Relaxed structures: RuInO4

The outermost plane of O on both faces of a (001) film of RuInO4 was replaced by S or Se. The film has 18 atoms in its cell. They relaxed, at the in-plane lattice that an earlier step gave it.

A (001) film of RuInO4, about 8 Å thick (on the ordered crystal's own axes), spin-polarized, not the ground state, relaxed in PBEsol:
18
Lattice="4.6917 0 0 0 5.7155 0 0 0 20.2015" pbc="T T F"
O 1.067 2.487 6.642
O 1.093 5.223 6.705
Ru 1.864 3.824 7.535
In 4.509 0.978 7.582
O 3.336 4.827 8.154
O 3.023 2.202 8.454
O 1.02 3.369 9.172
O 0.858 0.591 9.376
Ru 2.004 1.898 10.101
In 4.35 4.676 10.101
O 3.15 0.591 10.826
O 2.987 3.369 11.029
O 0.985 2.202 11.747
O 0.671 4.827 12.048
In 4.19 0.978 12.62
Ru 2.143 3.824 12.667
O 2.914 5.223 13.496
O 2.94 2.487 13.56

A (001) film of RuInO4, about 8 Å thick (on the ordered crystal's own axes), with S for the outermost O, spin-polarized, relaxed in PBEsol:
18
Lattice="4.6917 0 0 0 5.7155 0 0 0 19.9174" pbc="T T F"
S 2.912 2.373 5.971
S 1.328 5.252 6.048
In 4.564 1.121 7.425
Ru 2.306 3.842 7.469
O 3.518 5.045 8.111
O 0.988 3.094 8.563
O 3.294 2.525 8.836
O 0.939 0.463 9.166
Ru 2.004 1.782 9.959
In 4.35 4.364 9.959
O 3.069 0.463 10.751
O 0.714 2.525 11.081
O 3.019 3.094 11.354
O 0.489 5.045 11.807
Ru 1.701 3.842 12.448
In 4.135 1.121 12.492
S 1.096 2.373 13.946
S 2.68 5.252 13.869

A (001) film of RuInO4, about 8 Å thick (on the ordered crystal's own axes), with Se for the outermost O, relaxed in PBEsol:
18
Lattice="4.6917 0 0 0 5.7155 0 0 0 19.9174" pbc="T T F"
Se 2.794 2.246 5.839
Se 1.349 5.337 5.906
In 4.549 1.159 7.489
Ru 2.309 3.845 7.463
O 3.528 5.045 8.101
O 0.977 3.089 8.56
O 3.283 2.536 8.823
O 0.933 0.455 9.185
Ru 2.004 1.785 9.959
In 4.35 4.364 9.959
O 3.074 0.455 10.732
O 0.724 2.536 11.094
O 3.031 3.089 11.357
O 0.479 5.045 11.817
In 4.15 1.159 12.429
Ru 1.699 3.845 12.454
Se 2.659 5.337 14.012
Se 1.213 2.246 14.078
